Relaxed structures: TiAl2

Biaxial strain was applied to TiAl2 in the (001) plane. Positive strain is tensile. The atoms and the rest of the lattice relaxed, so that the only stress is the imposed one.

TiAl2 (I41/amd), -1.5% biaxial strain in the (001) plane, relaxed in r2SCAN (VASP):
{"group": "I4_1/amd", "origin": 2, "cell": {"a": 3.89, "c": 24.347}, "sites": [["Al", "8e", 0, 0.25, 0.1249], ["Al", "8e", 0, 0.25, 0.7888], ["Ti", "8e", 0, 0.25, 0.297]]}

TiAl2 (I41/amd), -1.5% biaxial strain in the (001) plane, relaxed in PBEsol (VASP):
{"group": "I4_1/amd", "origin": 2, "cell": {"a": 3.877, "c": 24.31}, "sites": [["Al", "8e", 0, 0.25, 0.1248], ["Al", "8e", 0, 0.25, 0.7886], ["Ti", "8e", 0, 0.25, 0.2971]]}

TiAl2 (I41/amd), -0.75% biaxial strain in the (001) plane, relaxed in r2SCAN (VASP):
{"group": "I4_1/amd", "origin": 2, "cell": {"a": 3.92, "c": 24.246}, "sites": [["Al", "8e", 0, 0.25, 0.125], ["Al", "8e", 0, 0.25, 0.7888], ["Ti", "8e", 0, 0.25, 0.297]]}

TiAl2 (I41/amd), -0.75% biaxial strain in the (001) plane, relaxed in PBEsol (VASP):
{"group": "I4_1/amd", "origin": 2, "cell": {"a": 3.906, "c": 24.207}, "sites": [["Al", "8e", 0, 0.25, 0.1252], ["Al", "8e", 0, 0.25, 0.2886], ["Ti", "8e", 0, 0.25, 0.797]]}

TiAl2 (I41/amd), +0.75% biaxial strain in the (001) plane, relaxed in r2SCAN (VASP):
{"group": "I4_1/amd", "origin": 2, "cell": {"a": 3.979, "c": 24.041}, "sites": [["Al", "8e", 0, 0.25, 0.1249], ["Al", "8e", 0, 0.25, 0.2887], ["Ti", "8e", 0, 0.25, 0.797]]}

TiAl2 (I41/amd), +0.75% biaxial strain in the (001) plane, relaxed in PBEsol (VASP):
{"group": "I4_1/amd", "origin": 2, "cell": {"a": 3.965, "c": 23.998}, "sites": [["Al", "8e", 0, 0.25, 0.1249], ["Al", "8e", 0, 0.25, 0.7885], ["Ti", "8e", 0, 0.25, 0.297]]}

TiAl2 (I41/amd), +1.5% biaxial strain in the (001) plane, relaxed in r2SCAN (VASP):
{"group": "I4_1/amd", "origin": 2, "cell": {"a": 4.008, "c": 23.935}, "sites": [["Al", "8e", 0, 0.25, 0.1251], ["Al", "8e", 0, 0.25, 0.7886], ["Ti", "8e", 0, 0.25, 0.2969]]}

TiAl2 (I41/amd), +1.5% biaxial strain in the (001) plane, relaxed in PBEsol (VASP):
{"group": "I4_1/amd", "origin": 2, "cell": {"a": 3.995, "c": 23.89}, "sites": [["Al", "8e", 0, 0.25, 0.125], ["Al", "8e", 0, 0.25, 0.2885], ["Ti", "8e", 0, 0.25, 0.797]]}

TiAl2 (I41/amd), +1.5% biaxial strain in the (001) plane, other dimensions held, relaxed in r2SCAN (VASP):
{"group": "I4_1/amd", "origin": 2, "cell": {"a": 4.008, "c": 24.146}, "sites": [["Al", "8e", 0, 0.25, 0.125], ["Al", "8e", 0, 0.25, 0.7886], ["Ti", "8e", 0, 0.25, 0.297]]}

TiAl2 (I41/amd), +1.5% biaxial strain in the (001) plane, other dimensions held, relaxed in PBEsol (VASP):
{"group": "I4_1/amd", "origin": 2, "cell": {"a": 3.995, "c": 24.103}, "sites": [["Al", "8e", 0, 0.25, 0.1251], ["Al", "8e", 0, 0.25, 0.2884], ["Ti", "8e", 0, 0.25, 0.7971]]}
